Relaxed structures: Mg2Cd3Se5

Shear strain was applied to Mg2Cd3Se5 between [1-100] and [11-20]. The strain is the decrease of the right angle between them, in hundredths of a radian. Indices refer to the conventional cell of the ordered crystal (R-3m). On the cubic axes of the simpler crystal in which Mg and Cd aren't told apart, [11-20] is of the type <110> and [1-100] is of the type <211>. Only the atoms relaxed in the strained cells.

Mg2Cd3Se5 (R-3m), relaxed in HSE06 (our DFT code):
{"group": "R-3m", "cell": {"a": 3.964, "c": 48.536}, "sites": [["Cd", "3a", 0, 0, 0], ["Cd", "6c", 0, 0, 0.2009], ["Mg", "6c", 0, 0, 0.3996], ["Se", "3b", 0, 0, 0.5], ["Se", "6c", 0, 0, 0.098], ["Se", "6c", 0, 0, 0.2989]]}

Mg2Cd3Se5 (R-3m), +1.8% shear strain between [1-100] and [11-20], relaxed in HSE06 (our DFT code):
{"group": "P-1", "cell": {"a": 3.933, "b": 3.964, "c": 16.337, "alpha": 83.11, "beta": 83.12, "gamma": 60.78}, "sites": [["Cd", "1a", 0, 0, 0], ["Cd", "2i", 0.2009, 0.2, 0.3974], ["Mg", "2i", 0.3996, 0.3999, 0.8013], ["Se", "1h", 0.5, 0.5, 0.5], ["Se", "2i", 0.0978, 0.099, 0.7061], ["Se", "2i", 0.2987, 0.2993, 0.1034]]}

Mg2Cd3Se5 (R-3m), +1.8% shear strain between [1-100] and [11-20], relaxed in PBEsol (our DFT code):
{"group": "P-1", "cell": {"a": 3.907, "b": 3.938, "c": 16.195, "alpha": 83.09, "beta": 83.11, "gamma": 60.78}, "sites": [["Cd", "1a", 0, 0, 0], ["Cd", "2i", 0.2007, 0.2, 0.3978], ["Mg", "2i", 0.3997, 0.4, 0.8011], ["Se", "1h", 0.5, 0.5, 0.5], ["Se", "2i", 0.0982, 0.0991, 0.705], ["Se", "2i", 0.2989, 0.2992, 0.1027]]}

Mg2Cd3Se5 (R-3m), +1.8% shear strain between [1-100] and [11-20], relaxed in r2SCAN (our DFT code):
{"group": "P-1", "cell": {"a": 3.934, "b": 3.965, "c": 16.347, "alpha": 83.11, "beta": 83.13, "gamma": 60.78}, "sites": [["Cd", "1a", 0, 0, 0], ["Cd", "2i", 0.2008, 0.1999, 0.3975], ["Mg", "2i", 0.3996, 0.4, 0.8012], ["Se", "1h", 0.5, 0.5, 0.5], ["Se", "2i", 0.0979, 0.0991, 0.7059], ["Se", "2i", 0.2987, 0.2993, 0.1033]]}

Mg2Cd3Se5 (R-3m), +3.6% shear strain between [1-100] and [11-20], relaxed in HSE06 (our DFT code):
{"group": "P-1", "cell": {"a": 3.902, "b": 3.964, "c": 16.335, "alpha": 83.18, "beta": 83.21, "gamma": 61.56}, "sites": [["Cd", "1a", 0, 0, 0], ["Cd", "2i", 0.2009, 0.1992, 0.3974], ["Mg", "2i", 0.3996, 0.4003, 0.8013], ["Se", "1h", 0.5, 0.5, 0.5], ["Se", "2i", 0.0975, 0.1002, 0.7061], ["Se", "2i", 0.2981, 0.3, 0.1033]]}

Mg2Cd3Se5 (R-3m), +3.6% shear strain between [1-100] and [11-20], relaxed in PBEsol (our DFT code):
{"group": "P-1", "cell": {"a": 3.876, "b": 3.938, "c": 16.192, "alpha": 83.16, "beta": 83.2, "gamma": 61.56}, "sites": [["Cd", "1a", 0, 0, 0], ["Cd", "2i", 0.2008, 0.1992, 0.3978], ["Mg", "2i", 0.3997, 0.4003, 0.8011], ["Se", "1h", 0.5, 0.5, 0.5], ["Se", "2i", 0.0979, 0.1, 0.705], ["Se", "2i", 0.2985, 0.2996, 0.1027]]}

Mg2Cd3Se5 (R-3m), +3.6% shear strain between [1-100] and [11-20], relaxed in r2SCAN (our DFT code):
{"group": "P-1", "cell": {"a": 3.904, "b": 3.966, "c": 16.345, "alpha": 83.18, "beta": 83.22, "gamma": 61.56}, "sites": [["Cd", "1a", 0, 0, 0], ["Cd", "2i", 0.2009, 0.199, 0.3975], ["Mg", "2i", 0.3996, 0.4004, 0.8012], ["Se", "1h", 0.5, 0.5, 0.5], ["Se", "2i", 0.0976, 0.1003, 0.7059], ["Se", "2i", 0.2982, 0.2999, 0.1033]]}

Mg2Cd3Se5 (R-3m), +3.6% shear strain between [1-100] and [11-20], relaxed in optB88-vdW (CP2K):
{"group": "P-1", "cell": {"a": 3.96, "b": 4.023, "c": 16.57, "alpha": 83.17, "beta": 83.21, "gamma": 61.56}, "sites": [["Cd", "1a", 0, 0, 0], ["Cd", "2i", 0.2007, 0.1991, 0.397], ["Mg", "2i", 0.3997, 0.4006, 0.8025], ["Se", "1h", 0.5, 0.5, 0.5], ["Se", "2i", 0.097, 0.1034, 0.7072], ["Se", "2i", 0.2966, 0.304, 0.1032]]}

Mg2Cd3Se5 (R-3m), +5.4% shear strain between [1-100] and [11-20], relaxed in HSE06 (our DFT code):
{"group": "P-1", "cell": {"a": 3.871, "b": 3.965, "c": 16.332, "alpha": 83.25, "beta": 83.31, "gamma": 62.34}, "sites": [["Cd", "1a", 0, 0, 0], ["Cd", "2i", 0.2009, 0.1983, 0.3974], ["Mg", "2i", 0.3996, 0.4006, 0.8013], ["Se", "1h", 0.5, 0.5, 0.5], ["Se", "2i", 0.0968, 0.1016, 0.7061], ["Se", "2i", 0.2971, 0.3011, 0.1033]]}

Mg2Cd3Se5 (R-3m), +5.4% shear strain between [1-100] and [11-20], relaxed in PBEsol (our DFT code):
{"group": "P-1", "cell": {"a": 3.846, "b": 3.939, "c": 16.19, "alpha": 83.23, "beta": 83.29, "gamma": 62.34}, "sites": [["Cd", "1a", 0, 0, 0], ["Cd", "2i", 0.2008, 0.1984, 0.3978], ["Mg", "2i", 0.3997, 0.4006, 0.8011], ["Se", "1h", 0.5, 0.5, 0.5], ["Se", "2i", 0.0974, 0.1011, 0.705], ["Se", "2i", 0.2976, 0.3003, 0.1027]]}

Mg2Cd3Se5 (R-3m), +5.4% shear strain between [1-100] and [11-20], relaxed in r2SCAN (our DFT code):
{"group": "P-1", "cell": {"a": 3.873, "b": 3.967, "c": 16.342, "alpha": 83.25, "beta": 83.31, "gamma": 62.34}, "sites": [["Cd", "1a", 0, 0, 0], ["Cd", "2i", 0.2009, 0.198, 0.3976], ["Mg", "2i", 0.3996, 0.4008, 0.8012], ["Se", "1h", 0.5, 0.5, 0.5], ["Se", "2i", 0.0969, 0.1018, 0.7059], ["Se", "2i", 0.2973, 0.301, 0.1033]]}
